Relaxed structures: MgHfNiCu

In MgHfNiCu, one Cu atom in 8 was replaced by Mn, Co or Cd. All runs used one cell of 32 atoms, in which the atoms and the lattice relaxed.

MgHfNiCu (F-43m), relaxed in PBEsol (VASP):
{"group": "F-43m", "cell": {"a": 6.204}, "sites": [["Cu", "4c", 0.25, 0.25, 0.25], ["Hf", "4b", 0, 0, 0.5], ["Mg", "4a", 0, 0, 0], ["Ni", "4d", 0.25, 0.25, 0.75]]}

Mn substituting for Cu in MgHfNiCu (F-43m), 1 in 8, relaxed in r2SCAN (VASP):
{"group": "F-43m", "cell": {"a": 12.436}, "sites": [["Cu", "4b", 0, 0, 0.5], ["Cu", "24g", 0.0001, 0.25, 0.75], ["Hf", "16e", 0.1216, 0.1216, 0.8784], ["Hf", "16e", 0.1248, 0.1248, 0.3752], ["Mg", "16e", 0.1251, 0.1251, 0.1251], ["Mg", "16e", 0.1252, 0.1252, 0.6252], ["Mn", "4a", 0, 0, 0], ["Ni", "4c", 0.25, 0.25, 0.25], ["Ni", "4d", 0.25, 0.25, 0.75], ["Ni", "24f", 0, 0, 0.2483]]}

Mn substituting for Cu in MgHfNiCu (F-43m), 1 in 8, relaxed in PBEsol (VASP):
{"group": "F-43m", "cell": {"a": 12.388}, "sites": [["Cu", "4b", 0, 0, 0.5], ["Cu", "24g", 0.0002, 0.25, 0.75], ["Hf", "16e", 0.1213, 0.1213, 0.8787], ["Hf", "16e", 0.1249, 0.1249, 0.3751], ["Mg", "16e", 0.1253, 0.1253, 0.6253], ["Mg", "16e", 0.1254, 0.1254, 0.1254], ["Mn", "4a", 0, 0, 0], ["Ni", "4c", 0.25, 0.25, 0.25], ["Ni", "4d", 0.25, 0.25, 0.75], ["Ni", "24f", 0, 0, 0.2484]]}

Co substituting for Cu in MgHfNiCu (F-43m), 1 in 8, relaxed in r2SCAN (VASP):
{"group": "F-43m", "cell": {"a": 12.429}, "sites": [["Co", "4a", 0, 0, 0], ["Cu", "4b", 0, 0, 0.5], ["Cu", "24g", 0.0007, 0.25, 0.75], ["Hf", "16e", 0.1218, 0.1218, 0.8782], ["Hf", "16e", 0.1249, 0.1249, 0.3751], ["Mg", "16e", 0.125, 0.125, 0.125], ["Mg", "16e", 0.1255, 0.1255, 0.6255], ["Ni", "4c", 0.25, 0.25, 0.25], ["Ni", "4d", 0.25, 0.25, 0.75], ["Ni", "24f", 0, 0, 0.2484]]}

Co substituting for Cu in MgHfNiCu (F-43m), 1 in 8, relaxed in PBEsol (VASP):
{"group": "F-43m", "cell": {"a": 12.384}, "sites": [["Co", "4a", 0, 0, 0], ["Cu", "4b", 0, 0, 0.5], ["Cu", "24g", 0.0007, 0.25, 0.75], ["Hf", "16e", 0.1215, 0.1215, 0.8785], ["Hf", "16e", 0.1249, 0.1249, 0.3751], ["Mg", "16e", 0.1251, 0.1251, 0.1251], ["Mg", "16e", 0.1256, 0.1256, 0.6256], ["Ni", "4c", 0.25, 0.25, 0.25], ["Ni", "4d", 0.25, 0.25, 0.75], ["Ni", "24f", 0, 0, 0.2489]]}

Cd substituting for Cu in MgHfNiCu (F-43m), 1 in 8, relaxed in r2SCAN (VASP):
{"group": "F-43m", "cell": {"a": 12.532}, "sites": [["Cd", "4a", 0, 0, 0], ["Cu", "4b", 0, 0, 0.5], ["Cu", "24g", 0.002, 0.25, 0.25], ["Hf", "16e", 0.1245, 0.1245, 0.3755], ["Hf", "16e", 0.1305, 0.1305, 0.8695], ["Mg", "16e", 0.1235, 0.1235, 0.6235], ["Mg", "16e", 0.1277, 0.1277, 0.1277], ["Ni", "4c", 0.25, 0.25, 0.25], ["Ni", "4d", 0.25, 0.25, 0.75], ["Ni", "24f", 0, 0, 0.249]]}

Cd substituting for Cu in MgHfNiCu (F-43m), 1 in 8, relaxed in PBEsol (VASP):
{"group": "F-43m", "cell": {"a": 12.484}, "sites": [["Cd", "4a", 0, 0, 0], ["Cu", "4b", 0, 0, 0.5], ["Cu", "24g", 0.0019, 0.25, 0.25], ["Hf", "16e", 0.1245, 0.1245, 0.3755], ["Hf", "16e", 0.1303, 0.1303, 0.8697], ["Mg", "16e", 0.1236, 0.1236, 0.6236], ["Mg", "16e", 0.1276, 0.1276, 0.1276], ["Ni", "4c", 0.25, 0.25, 0.25], ["Ni", "4d", 0.25, 0.25, 0.75], ["Ni", "24f", 0, 0, 0.2489]]}
